Relaxed structures: Y4C2Te

One point defect at a time was put into Y4C2Te: C vacancy; Y vacancy (14-fold site); Te vacancy. The perfect cell has 28 atoms. Its lattice was held, and the atoms relaxed.

Y4C2Te (P21/m), relaxed in r2SCAN:
{"group": "P2_1/m", "cell": {"a": 3.819, "b": 12.804, "c": 6.482, "beta": 107.13}, "sites": [["C", "4f", 0.3646, 0.0585, 0.7293], ["Te", "2e", 0.1093, 0.25, 0.2187], ["Y", "2a", 0, 0, 0], ["Y", "2e", 0.4163, 0.25, 0.8327], ["Y", "4f", 0.2574, 0.6022, 0.5148]]}

Y4C2Te (P21/m), relaxed in PBEsol:
{"group": "P2_1/m", "cell": {"a": 3.775, "b": 12.617, "c": 6.395, "beta": 107.17}, "sites": [["C", "4f", 0.3645, 0.0595, 0.7291], ["Te", "2e", 0.1086, 0.25, 0.2173], ["Y", "2a", 0, 0, 0], ["Y", "2e", 0.4173, 0.25, 0.8347], ["Y", "4f", 0.2586, 0.6027, 0.5173]]}

Y4C2Te (P21/m), relaxed in r2SCAN+D3(BJ):
{"group": "P2_1/m", "cell": {"a": 3.804, "b": 12.736, "c": 6.448, "beta": 107.15}, "sites": [["C", "4f", 0.3648, 0.0586, 0.7297], ["Te", "2e", 0.1091, 0.25, 0.2183], ["Y", "2a", 0, 0, 0], ["Y", "2e", 0.4162, 0.25, 0.8326], ["Y", "4f", 0.2577, 0.6025, 0.5154]]}

A neutral C vacancy in Y4C2Te (P21/m), 28-atom cell, relaxed in r2SCAN:
27
Lattice="-1.9096 6.1939 0 7.6384 0 0 -3.8192 0 -12.8042" pbc="T T T"
C 0.006 4.524 -12.073
Y -1.829 2.937 -11.506
Y 1.828 2.968 -11.497
Te 3.816 1.409 -9.658
Te 0.001 1.346 -9.605
Y 0.014 5.175 -9.61
Y -3.835 5.174 -9.424
Y -1.896 3.018 -7.71
Y 1.897 3.016 -7.706
C 0.002 4.509 -7.159
C 3.819 4.532 -7.153
Y 0.012 0.011 -6.368
Y 3.806 0.014 -6.364
C -1.914 1.674 -5.658
C 1.916 1.663 -5.655
Y 0.001 3.189 -5.08
Y 3.819 3.186 -5.087
Y 1.901 1.017 -3.193
Y 5.739 1.028 -3.235
Te -1.908 4.833 -3.202
Te 1.909 4.845 -3.203
Y 0.017 3.109 -1.357
Y 3.809 3.204 -1.35
C 1.9 1.649 -0.738
C 5.733 1.66 -0.75
Y 3.939 0.05 -0.065
Y 7.51 0.072 -0.007

A neutral C vacancy in Y4C2Te (P21/m), 28-atom cell, relaxed in PBEsol:
27
Lattice="-1.8874 6.1105 0 7.5498 0 0 -3.7749 0 -12.6171" pbc="T T T"
C 0.002 4.457 -11.881
Y -1.807 2.878 -11.335
Y 1.809 2.907 -11.329
Te 0.001 1.315 -9.458
Te 3.773 1.377 -9.509
Y 0.014 5.113 -9.468
Y -3.792 5.103 -9.307
Y -1.875 2.96 -7.603
Y 1.877 2.96 -7.597
C 0.003 4.448 -7.066
C 3.774 4.47 -7.06
Y 0.008 0.012 -6.283
Y 3.765 0.015 -6.278
C 1.893 1.648 -5.556
C -1.892 1.661 -5.562
Y -0.001 3.166 -5.003
Y 3.777 3.164 -5.009
Y 5.672 1.001 -3.181
Te -1.883 4.782 -3.151
Te 1.885 4.789 -3.153
Y 1.878 1 -3.149
Y 0.013 3.091 -1.324
Y 3.768 3.175 -1.332
C 5.67 1.646 -0.757
C 1.874 1.624 -0.738
Y 3.887 0.047 -0.059
Y 7.43 0.061 -0.009

A neutral Y vacancy (14-fold site) in Y4C2Te (P21/m), 28-atom cell, relaxed in r2SCAN:
27
Lattice="-1.9096 6.1939 0 7.6384 0 0 -3.8192 0 -12.8042" pbc="T T T"
Y -0.034 0.032 -12.757
Y -5.658 6.181 -12.799
C -3.85 4.452 -12.305
C 0.004 4.524 -11.949
Y 1.972 3.014 -11.467
Y -1.98 3.053 -11.481
Te -0.048 1.329 -9.603
Te 3.899 1.285 -9.603
Y 0.018 5.28 -9.603
Y 1.972 3.014 -7.739
Y -1.98 3.053 -7.725
C 0.004 4.524 -7.258
C 3.789 4.452 -6.901
Y -0.034 0.032 -6.449
Y 1.981 6.181 -6.407
C -1.893 1.687 -5.726
C 1.87 1.677 -5.671
Y -0.001 3.191 -5.145
Y 3.817 3.16 -5.026
Y 1.909 1.026 -3.232
Y 5.728 1.026 -3.17
Te -1.911 4.829 -3.202
Te 1.908 4.829 -3.201
Y -0.002 3.16 -1.376
Y 3.818 3.191 -1.258
C 1.926 1.687 -0.676
C 5.69 1.677 -0.731

A neutral Y vacancy (14-fold site) in Y4C2Te (P21/m), 28-atom cell, relaxed in PBEsol:
27
Lattice="-1.8874 6.1105 0 7.5498 0 0 -3.7749 0 -12.6171" pbc="T T T"
Y -0.025 0.028 -12.588
Y -5.618 6.096 -12.613
C -3.802 4.402 -12.112
C 0.011 4.469 -11.786
Y -1.951 3.001 -11.302
Y 1.947 2.955 -11.284
Te 3.872 1.232 -9.463
Te -0.064 1.296 -9.463
Y 0.007 5.207 -9.463
Y -1.951 3.001 -7.624
Y 1.947 2.955 -7.641
C 0.011 4.469 -7.14
C 3.747 4.402 -6.814
Y -0.025 0.028 -6.338
Y 1.932 6.096 -6.312
C -1.871 1.668 -5.615
C 1.856 1.653 -5.575
Y 0 3.169 -5.062
Y 3.772 3.13 -4.952
Y 1.888 1.009 -3.17
Te -1.888 4.776 -3.159
Y 5.662 1.009 -3.139
Te 1.887 4.776 -3.15
Y -0.003 3.13 -1.357
Y 3.775 3.169 -1.246
C 1.904 1.668 -0.693
C 5.631 1.653 -0.733

A neutral Te vacancy in Y4C2Te (P21/m), 28-atom cell, relaxed in r2SCAN:
27
Lattice="-1.9096 6.1939 0 7.6384 0 0 -3.8192 0 -12.8042" pbc="T T T"
Y -1.904 6.191 -12.791
C -3.822 4.509 -12.021
C 0.005 4.508 -12.022
Y 1.946 2.989 -11.454
Y -1.943 3.016 -11.446
Te 0.004 1.362 -9.603
Y 0.071 5.232 -9.603
Y -3.905 5.266 -9.603
Y -1.943 3.016 -7.76
Y 1.946 2.989 -7.753
C 0.005 4.508 -7.185
C 3.817 4.509 -7.185
Y -1.904 6.191 -6.415
Y 1.9 6.177 -6.371
C -1.919 1.672 -5.69
C 1.921 1.665 -5.683
Y -0.005 3.177 -5.128
Y 3.825 3.182 -5.1
Y 1.91 1.038 -3.195
Y 5.73 1.038 -3.207
Te -1.909 4.825 -3.204
Te 1.91 4.825 -3.198
Y 0.006 3.182 -1.302
Y 3.815 3.177 -1.275
C 1.9 1.672 -0.712
C 5.741 1.665 -0.719
Y 5.719 6.177 -0.032

A neutral Te vacancy in Y4C2Te (P21/m), 28-atom cell, relaxed in PBEsol:
27
Lattice="-1.8874 6.1105 0 7.5498 0 0 -3.7749 0 -12.6171" pbc="T T T"
Y -1.883 6.104 -12.604
C -3.783 4.449 -11.822
C 0.006 4.446 -11.828
Y 1.927 2.923 -11.278
Y -1.922 2.962 -11.265
Te 0.006 1.327 -9.463
Y -3.875 5.223 -9.463
Y 0.081 5.175 -9.463
Y -1.922 2.962 -7.66
Y 1.927 2.923 -7.647
C 0.006 4.446 -7.097
C 3.766 4.449 -7.103
Y -1.883 6.104 -6.321
Y 1.882 6.089 -6.274
C -1.9 1.65 -5.595
C 1.901 1.646 -5.584
Y -0.006 3.15 -5.052
Y 3.782 3.157 -5.022
Y 5.664 1.015 -3.161
Te -1.886 4.769 -3.159
Y 1.889 1.015 -3.148
Te 1.889 4.769 -3.149
Y 3.769 3.15 -1.257
Y 0.007 3.157 -1.286
C 1.875 1.65 -0.714
C 5.676 1.646 -0.724
Y 5.656 6.089 -0.034

A neutral Te vacancy in Y4C2Te (P21/m), 28-atom cell, relaxed in r2SCAN+D3(BJ):
27
Lattice="-1.9019 6.1614 0 7.6078 0 0 -3.8039 0 -12.7356" pbc="T T T"
Y -1.896 6.157 -12.722
C -3.807 4.488 -11.953
C 0.005 4.486 -11.954
Y -1.939 2.995 -11.377
Y 1.942 2.965 -11.386
Te 0.004 1.352 -9.552
Y -3.896 5.249 -9.552
Y 0.076 5.211 -9.552
Y -1.939 2.995 -7.726
Y 1.942 2.965 -7.717
C 0.005 4.486 -7.149
C 3.801 4.488 -7.15
Y -1.896 6.157 -6.381
Y 1.893 6.143 -6.337
C -1.912 1.661 -5.66
C 1.914 1.654 -5.652
Y -0.005 3.164 -5.099
Y 3.809 3.169 -5.07
Y 1.903 1.033 -3.177
Y 5.707 1.033 -3.19
Te -1.901 4.801 -3.187
Te 1.902 4.801 -3.18
Y 0.005 3.169 -1.297
Y 3.799 3.164 -1.268
C 1.892 1.661 -0.707
C 5.718 1.654 -0.715
Y 5.697 6.143 -0.03
